Crystal record: Sr5CaAg4Zn2 (C2/m)

Sr5CaAg4Zn2 was modelled from Ca3Ag2Zn (Cmmm) by replacing 83.3% of the Ca by Sr in an ordered pattern.

r2SCAN: meta-GGA DFT, gave the structure
HSE12: hybrid DFT, relaxed for itself
PBEsol: plane-wave DFT, relaxed for itself
PET-OMAD-S: machine-learned potential, relaxed for itself

Computing times, on virtual CPUs of a shared AMD EPYC server
Method | k-points | One run
r2SCAN | 5×5×4 | 2.4 min on 1 CPU
PBEsol | 5×5×4 | 1.7 min on 1 CPU
r2SCAN+D3(BJ) | 5×5×4 | 78 s on 1 CPU
HSE12 | 5×5×4 | 1.9 min on 8 CPUs
PET-OMAD-S | n/a | under 1 s on 1 CPU
One run is the wall time to compute the 12-atom cell from scratch, at fixed geometry with those k-points, plus any analysis of its bands, orbitals and charges, which differs between methods.

HSE12 tends to make a metal's bands too wide and its moments too large, so a GGA is often nearer to measurement. HSE12 is a refit of the screened hybrid HSE06, with more exact exchange. The density of states is a broadened average over interpolated bands, and can be 20% or more from the value at the Fermi level itself.

The crystal is monoclinic (C2/m). Its primitive cell in POSCAR format:
Sr5CaAg4Zn2
1.0
5.4401 -0.0097 3.8415
-5.4401 0.0097 3.8415
2.7347 -8.2534 0
Sr Ca Zn Ag
5 1 2 4
Direct
0 0 0
0.1653 0.8347 0.3325
0.6687 0.3313 0.331
0.3313 0.6687 0.669
0.8347 0.1653 0.6675
0.5 0.5 0
0.5 0 0
0 0.5 0
0.342 0.1809 0.6779
0.8191 0.658 0.6779
0.658 0.8191 0.3221
0.1809 0.342 0.3221

Property | r2SCAN | HSE12 | PBEsol | PET-OMAD-S
Formation energy (eV/atom) | −0.202 | n/a | −0.193 | −0.198
Volume per atom (Å³) | 28.73 | 30.26 | 27.51 | 27.52
Bulk modulus (GPa) | n/a | n/a | 33 | 31
Density of states within 0.4 eV of E_F (states/eV per atom) | 0.73 | 0.66 | 0.74 | n/a
Shear modulus (GPa) | n/a | n/a | 16 | 17
Debye temperature from elasticity (K) | n/a | n/a | 193 | 200

It has no band gap in r2SCAN. It has none in HSE12 either.

At 0 K, r2SCAN finds no imaginary vibration at the zone centre. Its r2SCAN energy of mixing from Ca3Ag2Zn and Sr3Ag2Zn in the Cmmm structure is +8 meV/atom.